Relaxed structures: InSb3S2Te4

One point defect at a time was put into InSb3S2Te4: Sb vacancy (site 2 of 3); Te vacancy (next to 1 S, 3 Sb and 2 Te); S-on-Te antisite (next to 1 S, 3 Sb and 2 Te). The perfect cell has 30 atoms. Its lattice was held, and the atoms relaxed.

InSb3S2Te4 (P1), relaxed in rVV10 (our DFT code):
30
Lattice="7.3778 -4.2533 0.0119 -2.4472 4.2533 9.9372 -7.3778 -8.5065 -0.0119" pbc="T T T"
Te -3.578 -10.638 0.002
Te -3.578 -6.385 0.002
Te 3.799 -6.385 0.014
Sb -5.004 -8.521 1.994
Sb 2.374 -8.52 2.006
Sb 2.374 -4.267 2.006
Sb -1.092 -10.631 2.107
Sb -1.092 -6.378 2.107
Sb -1.092 -2.124 2.107
S -6.082 -6.38 3.348
S 1.296 -6.38 3.36
S 1.296 -2.127 3.36
Te -2.335 -8.512 3.815
Te -2.335 -4.259 3.815
Te -2.335 -0.005 3.815
Te -3.792 -6.379 6.309
Te -3.792 -2.125 6.309
Te 3.586 -2.125 6.321
S -7.424 -4.25 6.501
S -0.047 -4.25 6.513
S -0.047 0.003 6.513
In -5.174 -4.254 7.818
In 2.204 -4.254 7.83
In 2.204 -0.001 7.83
Sb -1.178 -6.363 7.871
Sb -1.178 -2.11 7.871
Sb -1.178 2.144 7.871
Te -9.776 -4.252 9.867
Te -2.399 -4.252 9.879
Te -2.399 0.001 9.879

InSb3S2Te4 (P1), relaxed in r2SCAN+D3(BJ) (VASP):
30
Lattice="7.1659 -4.1499 -0.0204 -2.4205 4.1499 10.0518 -7.1659 -8.2999 0.0204" pbc="T T T"
Te -3.506 -10.395 0.015
Te -3.506 -6.246 0.015
Te 3.66 -6.246 -0.006
Sb -1.075 -10.383 2.03
Sb -4.829 -8.265 1.999
Sb 2.337 -8.265 1.979
Sb -1.075 -6.233 2.03
Sb 2.337 -4.115 1.979
Sb -1.075 -2.083 2.03
S -5.904 -6.255 3.307
S 1.262 -6.255 3.287
S 1.262 -2.105 3.287
Te 4.888 -4.161 3.741
Te -2.278 -8.311 3.761
Te -2.278 -4.161 3.761
Te -3.742 -6.21 6.474
Te -3.742 -2.06 6.474
Te 3.424 -2.06 6.453
S -7.243 -4.165 6.724
S -0.077 -4.165 6.703
S -0.077 -0.015 6.703
Sb -1.194 -6.198 8.003
In -5.009 -4.132 8.028
In 2.157 -4.132 8.008
Sb -1.194 -2.049 8.003
In 2.157 0.018 8.008
Sb -1.194 2.101 8.003
Te -2.404 -8.309 9.99
Te -2.404 -4.159 9.99
Te -2.404 -0.009 9.99

A neutral Sb vacancy (site 2 of 3) in InSb3S2Te4 (P1), 30-atom cell, relaxed in rVV10 (our DFT code):
29
Lattice="7.3778 -4.2533 0.0119 -2.4472 4.2533 9.9372 -7.3778 -8.5065 -0.0119" pbc="T T T"
Te -0.001 -8.512 0.1
Te 0.026 -4.223 0.135
Te 3.707 -6.377 0.222
Sb -1.126 -10.748 1.849
Sb 2.424 -8.534 1.921
Sb -5.031 -8.531 2.13
Sb -1.003 -6.307 2.132
Sb 2.414 -4.331 2.094
Sb -1.057 -2.083 2.162
S -6.18 -6.583 3.328
S 1.287 -6.215 3.477
S 1.269 -1.962 3.455
Te -2.289 -4.198 3.796
Te -2.406 -8.67 3.872
Te 4.955 -4.194 3.914
Te -3.746 -6.403 6.06
Te -3.752 -2.143 6.271
S -0.074 -8.185 6.355
S -0.154 -0.277 6.393
S -0.055 -4.153 6.509
Te 3.972 -2.097 7.084
In 2.076 0.063 7.528
In -5.284 -4.355 7.639
Sb -1.151 -6.441 7.763
In 2.215 -4.294 7.753
Sb -1.119 -2.089 7.795
Te -6.032 -6.479 9.68
Te -9.724 -4.307 9.868
Te -6 -1.98 9.894

A neutral Sb vacancy (site 2 of 3) in InSb3S2Te4 (P1), 30-atom cell, relaxed in r2SCAN+D3(BJ) (VASP):
29
Lattice="7.1659 -4.1499 -0.0204 -2.4205 4.1499 10.0518 -7.1659 -8.2999 0.0204" pbc="T T T"
Te -3.496 -6.111 0.024
Te 0.069 -0.064 0.028
Te -0.013 -8.309 0.131
Te 0.036 -4.092 0.115
Te 3.622 -6.263 0.182
Sb -1.065 -10.489 1.898
Sb 2.383 -8.273 1.906
Sb -4.851 -8.345 2.046
Sb 2.343 -4.138 2.024
Sb -1.01 -6.142 2.074
Sb -1.063 -2.045 2.114
S -5.995 -6.501 3.313
S 1.257 -5.997 3.371
S 1.287 -1.998 3.366
Te -2.23 -8.414 3.79
Te -2.231 -4.09 3.807
Te 4.829 -4.116 3.818
Te -3.694 -6.215 6.233
S -0.108 -7.94 6.544
Te -3.716 -2.098 6.504
S -0.226 -0.33 6.542
S -0.123 -4.099 6.735
Te 3.738 -2.057 7.021
In 1.983 0.048 7.599
In -5.157 -4.252 7.821
Sb -1.186 -6.247 7.922
In 2.132 -4.142 7.983
Sb -1.182 -2.052 7.97
Te -5.868 -6.326 9.789

A neutral Te vacancy (next to 1 S, 3 Sb and 2 Te) in InSb3S2Te4 (P1), 30-atom cell, relaxed in rVV10 (our DFT code):
29
Lattice="7.3778 -4.2533 0.0119 -2.4472 4.2533 9.9372 -7.3778 -8.5065 -0.0119" pbc="T T T"
Te 3.773 -6.345 0.069
Te -0.007 -4.374 0.117
Te -7.349 -8.317 0.214
Te 3.705 -2.13 0.169
Sb -4.996 -4.324 2.012
Sb 2.49 -4.256 1.951
Sb -5.026 -8.496 2.063
Sb -1.016 -6.408 2.055
Sb -1.092 -10.596 2.187
Sb -1.083 -2.137 2.223
S 1.221 -6.604 3.357
S -6.149 -6.332 3.421
S 1.245 -1.997 3.418
Te -2.356 -4.365 3.826
Te -2.338 0.038 3.846
Te -3.763 -2.132 6.169
Te 3.644 -1.962 6.174
Te -3.753 -6.47 6.272
S -7.461 -4.446 6.412
S -0.058 -4.21 6.474
S -0.078 0.157 6.512
In -5.134 -4.261 7.688
Sb -1.177 2.162 7.691
Sb -1.125 -6.26 7.833
In 2.324 -4.209 7.782
Sb -1.229 -2.188 7.862
In 2.2 0.011 7.904
Te -2.396 -4.308 9.762
Te -6.004 -2.204 9.825

A neutral S-on-Te antisite (next to 1 S, 3 Sb and 2 Te) in InSb3S2Te4 (P1), 30-atom cell, relaxed in rVV10 (our DFT code):
30
Lattice="7.3778 -4.2533 0.0119 -2.4472 4.2533 9.9372 -7.3778 -8.5065 -0.0119" pbc="T T T"
Te -3.613 -10.577 0.058
Te -7.314 -8.485 0.134
Te -3.611 -6.432 0.119
Sb -4.931 -8.46 1.847
Sb -4.979 -4.258 2.119
Sb 2.257 -4.332 2.063
Sb -1.092 -10.47 2.231
Sb -1.164 -6.522 2.182
Sb -1.075 -2.153 2.182
S 1.278 -6.384 3.445
S -6.098 -6.155 3.435
S 1.205 -2.415 3.42
S -2.157 -8.48 3.537
Te -2.302 -0.002 3.829
Te -2.448 -4.317 3.882
Te 3.689 -2.009 6.084
Te -3.734 -6.434 6.323
Te -3.84 -2.124 6.389
S -0.132 -4.411 6.47
S -7.362 -4.29 6.542
S -0.082 0.175 6.483
In 2.195 -4.063 7.513
In 2.182 -0.048 7.689
Sb -1.155 2.168 7.838
Sb -1.125 -6.394 7.866
In -5.101 -4.321 7.904
Sb -1.251 -2.073 8.004
Te 1.467 -2.159 9.728
Te -2.405 -4.23 9.834
Te -2.454 -0.07 9.88

A neutral S-on-Te antisite (next to 1 S, 3 Sb and 2 Te) in InSb3S2Te4 (P1), 30-atom cell, relaxed in r2SCAN+D3(BJ) (VASP):
30
Lattice="7.1659 -4.1499 -0.0204 -2.4205 4.1499 10.0518 -7.1659 -8.2999 0.0204" pbc="T T T"
Te -3.528 -10.335 0.065
Te -3.516 -6.269 0.116
Te 0.026 0.016 0.136
Sb -4.8 -8.257 1.817
Sb 2.225 -4.218 2.005
Sb -1.126 -6.361 2.126
Sb -4.804 -4.126 2.126
Sb -1.066 -2.114 2.133
Sb -1.069 -10.211 2.182
S 1.258 -6.229 3.379
S -5.914 -5.981 3.394
S 1.165 -2.376 3.351
S -2.073 -8.269 3.489
Te -2.226 -0.007 3.787
Te -2.379 -4.211 3.852
Te 3.537 -1.995 6.22
Te -3.686 -6.257 6.504
Te -3.788 -2.074 6.546
S -0.178 -4.325 6.655
S -0.14 0.178 6.653
S -7.178 -4.182 6.761
In 2.106 -3.982 7.69
In 2.101 -0.066 7.784
Sb -1.141 -6.263 8.016
Sb -1.173 2.114 8.004
In -4.948 -4.193 8.12
Sb -1.269 -2.018 8.134
Te 1.368 -2.073 9.808
Te -2.396 -4.125 9.962
Te -2.446 -0.065 9.991
